Relaxed structures: Ti4MnCu

One point defect at a time was put into Ti4MnCu: Ti vacancy (13-fold site); Cu-on-Mn antisite; Ti-on-Cu antisite. The perfect cell has 24 atoms. Its lattice was held, and the atoms relaxed.

Ti4MnCu (P4/mmm), relaxed in r2SCAN:
{"group": "P4/mmm", "cell": {"a": 2.972, "c": 10.049}, "sites": [["Cu", "1d", 0.5, 0.5, 0.5], ["Mn", "1a", 0, 0, 0], ["Ti", "2g", 0, 0, 0.3322], ["Ti", "2h", 0.5, 0.5, 0.1424]]}

A neutral Ti vacancy (13-fold site) in Ti4MnCu (P4/mmm), 24-atom cell, spin-polarized, relaxed in r2SCAN:
{"group": "I4mm", "cell": {"a": 5.945, "c": 20.097}, "sites": [["Cu", "2a", 0, 0, 0.0006], ["Cu", "2a", 0, 0, 0.4973], ["Cu", "4b", 0, 0.5, 0.498], ["Mn", "8c", 0.2197, 0.2197, 0.2561], ["Ti", "2a", 0, 0, 0.1632], ["Ti", "2a", 0, 0, 0.6764], ["Ti", "2a", 0, 0, 0.8274], ["Ti", "4b", 0, 0.5, 0.174], ["Ti", "4b", 0, 0.5, 0.3279], ["Ti", "8c", 0.245, 0.245, 0.5805], ["Ti", "8c", 0.2492, 0.2492, 0.4168]]}

A neutral Ti vacancy (13-fold site) in Ti4MnCu (P4/mmm), 24-atom cell, spin-polarized, relaxed in PBEsol:
{"group": "I4mm", "cell": {"a": 5.892, "c": 19.879}, "sites": [["Cu", "2a", 0, 0, 0.5031], ["Cu", "2a", 0, 0, 0.9927], ["Cu", "4b", 0, 0.5, 0.4982], ["Mn", "8c", 0.2472, 0.2472, 0.7521], ["Ti", "2a", 0, 0, 0.1851], ["Ti", "2a", 0, 0, 0.6759], ["Ti", "2a", 0, 0, 0.824], ["Ti", "4b", 0, 0.5, 0.1787], ["Ti", "4b", 0, 0.5, 0.3203], ["Ti", "8c", 0.2458, 0.2458, 0.0844], ["Ti", "8c", 0.2469, 0.2469, 0.4142]]}

A neutral Cu-on-Mn antisite in Ti4MnCu (P4/mmm), 24-atom cell, relaxed in r2SCAN:
{"group": "I4/mmm", "cell": {"a": 5.945, "c": 20.097}, "sites": [["Cu", "2a", 0, 0, 0], ["Cu", "8f", 0.25, 0.25, 0.25], ["Mn", "2b", 0, 0, 0.5], ["Mn", "4c", 0, 0.5, 0], ["Ti", "4e", 0, 0, 0.1674], ["Ti", "4e", 0, 0, 0.3332], ["Ti", "8g", 0, 0.5, 0.166], ["Ti", "16m", 0.2441, 0.2441, 0.4268]]}

A neutral Cu-on-Mn antisite in Ti4MnCu (P4/mmm), 24-atom cell, relaxed in PBEsol:
{"group": "I4/mmm", "cell": {"a": 5.892, "c": 19.879}, "sites": [["Cu", "2a", 0, 0, 0], ["Cu", "8f", 0.25, 0.25, 0.25], ["Mn", "2b", 0, 0, 0.5], ["Mn", "4c", 0, 0.5, 0], ["Ti", "4e", 0, 0, 0.1666], ["Ti", "4e", 0, 0, 0.3335], ["Ti", "8g", 0, 0.5, 0.1658], ["Ti", "16m", 0.2446, 0.2446, 0.4265]]}

A neutral Ti-on-Cu antisite in Ti4MnCu (P4/mmm), 24-atom cell, spin-polarized, relaxed in r2SCAN:
{"group": "I4/mmm", "cell": {"a": 5.945, "c": 20.097}, "sites": [["Cu", "2a", 0, 0, 0], ["Cu", "4c", 0, 0.5, 0], ["Mn", "8f", 0.25, 0.25, 0.25], ["Ti", "2b", 0, 0, 0.5], ["Ti", "4e", 0, 0, 0.1815], ["Ti", "4e", 0, 0, 0.326], ["Ti", "8g", 0, 0.5, 0.1788], ["Ti", "16m", 0.2453, 0.2453, 0.0846]]}

A neutral Ti-on-Cu antisite in Ti4MnCu (P4/mmm), 24-atom cell, spin-polarized, relaxed in PBEsol:
{"group": "I4/mmm", "cell": {"a": 5.892, "c": 19.879}, "sites": [["Cu", "2a", 0, 0, 0], ["Cu", "4c", 0, 0.5, 0], ["Mn", "8f", 0.25, 0.25, 0.25], ["Ti", "2b", 0, 0, 0.5], ["Ti", "4e", 0, 0, 0.1814], ["Ti", "4e", 0, 0, 0.3253], ["Ti", "8g", 0, 0.5, 0.1791], ["Ti", "16m", 0.246, 0.246, 0.0848]]}
